Relaxed structures: ZnSiN2

Films of ZnSiN2 with (100) faces were cut to different thicknesses. Each has the bulk's composition, and bare surfaces. Indices refer to the conventional cell of the ordered crystal (Pna21). The in-plane lattice was held at the bulk's, and all atoms relaxed.

ZnSiN2 (Pna21), relaxed in PBEsol (Quantum ESPRESSO):
{"group": "Pna2_1", "cell": {"a": 5.237, "b": 6.236, "c": 5.026}, "sites": [["N", "4a", 0.0567, 0.6002, 0.1471], ["N", "4a", 0.1065, 0.1505, 0.0909], ["Si", "4a", 0.0734, 0.6251, 0.494], ["Zn", "4a", 0.084, 0.1246, 0.494]]}

The (100) surface of ZnSiN2 (Pna21), 5.2 Å film, relaxed in PBEsol (Quantum ESPRESSO):
16
Lattice="6.2363 0 0 0 5.0257 0 0 0 16.7373" pbc="T T F"
N 2.223 2 6.542
Zn 2.296 0.141 6.84
N 5.584 1.724 6.785
Zn 3.905 2.618 7.062
N 0.633 4.206 7.141
Si 5.5 0.113 7.152
Si 0.806 2.492 7.28
N 3.998 4.537 7.642
N 0.88 2.024 9.095
Si 3.924 5.005 9.457
N 3.751 1.693 9.596
Si 2.382 2.626 9.585
Zn 0.787 0.105 9.675
Zn 5.414 2.654 9.897
N 2.466 4.237 9.952
N 5.342 4.513 10.195

The (100) surface of ZnSiN2 (Pna21), 7.9 Å film, relaxed in PBEsol (Quantum ESPRESSO):
24
Lattice="6.2363 0 0 0 5.0257 0 0 0 19.3575" pbc="T T F"
N 2.245 2.021 6.5
Zn 2.354 0.163 6.778
N 5.627 1.755 6.793
Si 5.539 0.135 7.07
Si 0.871 2.487 7.34
Zn 3.892 2.535 7.303
N 0.687 4.24 7.273
N 4.07 4.523 7.636
N 0.918 2.058 9.116
Zn 0.805 0.045 9.348
Si 3.89 0.013 9.353
N 3.752 1.746 9.39
Si 2.347 2.526 10.005
Zn 5.431 2.558 10.009
N 2.484 4.259 9.968
N 5.318 4.571 10.241
N 2.166 2.01 11.722
Si 5.366 4.999 12.018
Zn 2.344 0.023 12.054
N 5.549 1.728 12.084
Si 0.698 2.648 12.287
Zn 3.882 2.675 12.58
N 0.609 4.268 12.565
N 3.991 4.534 12.857

The (100) surface of ZnSiN2 (Pna21), 10.5 Å film, relaxed in PBEsol (Quantum ESPRESSO):
32
Lattice="6.2363 0 0 0 5.0257 0 0 0 21.9777" pbc="T T F"
N 2.226 2.032 6.496
Zn 2.331 0.171 6.763
N 5.607 1.76 6.796
Si 5.515 0.14 7.063
Zn 3.868 2.531 7.336
N 0.665 4.246 7.289
Si 0.854 2.486 7.35
N 4.046 4.528 7.632
N 0.903 2.062 9.117
Zn 0.781 0.044 9.319
Si 3.865 0.029 9.337
N 3.727 1.757 9.393
Si 2.316 2.521 10.041
N 2.468 4.269 9.981
Zn 5.438 2.531 10.076
N 5.28 4.555 10.239
N 2.162 2.042 11.739
Zn 2.32 0.018 11.902
Si 5.434 0.008 11.937
N 5.586 1.756 11.996
Si 0.747 2.542 12.641
N 0.609 4.27 12.585
Zn 3.899 2.557 12.659
N 4.022 4.574 12.861
N 0.928 2.015 14.345
Zn 0.75 0.018 14.642
Si 3.972 4.999 14.627
N 3.783 1.733 14.688
Si 2.397 2.653 14.914
Zn 5.449 2.684 15.214
N 2.489 4.273 15.181
N 5.344 4.545 15.481

The (100) surface of ZnSiN2 (Pna21), 13.1 Å film, relaxed in PBEsol (Quantum ESPRESSO):
40
Lattice="6.2363 0 0 0 5.0257 0 0 0 24.5979" pbc="T T F"
N 2.24 2.037 6.492
Zn 2.345 0.176 6.757
N 5.622 1.763 6.796
Si 5.529 0.143 7.061
Zn 3.882 2.53 7.337
N 0.68 4.25 7.288
Si 0.869 2.489 7.351
N 4.061 4.529 7.631
N 0.923 2.066 9.115
Zn 0.804 0.048 9.308
Si 3.886 0.032 9.334
N 3.747 1.759 9.394
Si 2.333 2.519 10.047
N 2.489 4.271 9.985
Zn 5.459 2.529 10.093
N 5.303 4.558 10.236
N 2.175 2.045 11.739
Zn 2.344 0.022 11.884
Si 5.459 0.023 11.923
N 5.61 1.765 12.002
N 0.626 4.278 12.596
Si 0.777 2.536 12.675
Zn 3.892 2.534 12.714
N 4.061 4.558 12.859
N 0.933 2.045 14.362
Zn 0.777 0.016 14.505
Si 3.903 0.006 14.551
N 3.748 1.758 14.612
N 2.489 4.272 15.204
Si 2.35 2.545 15.264
Zn 5.432 2.561 15.29
N 5.314 4.579 15.483
N 2.176 2.017 16.967
Si 5.367 5.002 17.247
Zn 2.354 0.018 17.261
N 5.556 1.737 17.31
Si 0.707 2.656 17.537
Zn 3.892 2.689 17.841
N 0.614 4.276 17.802
N 3.996 4.55 18.106
